Crystal record: Cs6OS2 (P-3m1)

Cs6OS2 was built from Cs6OTe2 (P-3m1) by replacing Te by S.

We optimised the atoms and lattice with plane-wave r2SCAN in our DFT code, keeping the symmetry. We then ran the hybrid HSE06 (VASP) on the result. For comparison we relaxed it with PBEsol (our DFT code) and the machine-learned potential MACE-MPA-0.

Computing times, on virtual CPUs of a shared AMD EPYC server
Method | k-points | One run
r2SCAN (our DFT code) | 4×4×4 | 33 s on 1 CPU
PBEsol (our DFT code) | 4×4×4 | 20 s on 1 CPU
r2SCAN+D4 (our DFT code) | 4×4×4 | 23 s on 1 CPU
HSE06 (VASP) | 2×2×2 | not given
DD-RSH-CAM (VASP) | 2×2×2 | not given
HSE06+BSE (VASP) | 4×4×4 | not given
MACE-MPA-0 | n/a | under 1 s on 1 CPU
One run is the wall time to compute the 9-atom cell from scratch, at fixed geometry with those k-points, plus any analysis of its bands, orbitals and charges, which differs between methods. One run of DD-RSH-CAM (VASP) leaves out the run for its permittivity. The time of a method with +BSE in its name includes its semilocal bands and screening, but not the run whose gap it borrows.

A machine-learned potential finds that this structure, once disturbed, distorts and gains at least 32 meV per atom. The formation energy's elemental references include the S8 molecule.

Property | Method and value
Band gap (eV) | r2SCAN gives 2.50, HSE06 gives 3.04, PBEsol gives 2.16
Formation energy (eV/atom) | r2SCAN gives −1.175, PBEsol gives −1.035, MACE-MPA-0 gives −0.953
Volume per atom (Å³) | r2SCAN gives 36.68, PBEsol gives 34.83, MACE-MPA-0 gives 37.06
Mean static permittivity | r2SCAN gives 20.8
Bulk modulus (GPa) | PBEsol gives 19
Harmonic-mean electron mass (m_e) | r2SCAN gives 0.440, PBEsol gives 0.338

In r2SCAN the gap is indirect; the valence edge is mainly O p and S p. The hybrid DD-RSH-CAM in the program VASP disagrees on the band gap, giving 4.05 eV. Excitons were added by the Bethe-Salpeter equation (HSE06+BSE, in VASP), on r2SCAN bands moved rigidly to the gap of HSE06. In tests, such excitons' binding energies lay 10 to 90% above those of published calculations. The ions are held still. In a polar crystal their screening weakens the real binding, at times severalfold if it is well under 1 eV. In HSE06+BSE, the lowest direct exciton's binding energy is 0.75 eV. The binding energy counts from the smallest direct gap, and that exciton is dark or weak.

At 0 K, r2SCAN finds it unstable, with imaginary vibration at the zone centre (down to 29i cm⁻¹).

The crystal is trigonal (P-3m1). Its primitive cell in extended XYZ format, in Å:
9
Lattice="7.9799 0 0 -3.9899 6.9108 0 0 0 5.9855" pbc="T T T"
O 0 0 0
S 0 4.607 4.593
S 3.99 2.304 1.393
Cs -1.875 5.69 1.427
Cs 5.865 1.221 4.559
Cs 0 2.442 1.427
Cs 3.99 4.469 4.559
Cs 1.875 5.69 1.427
Cs 2.115 1.221 4.559

Cs has 1 O at 2.83 and 4 S at 3.55 to 3.99 Å.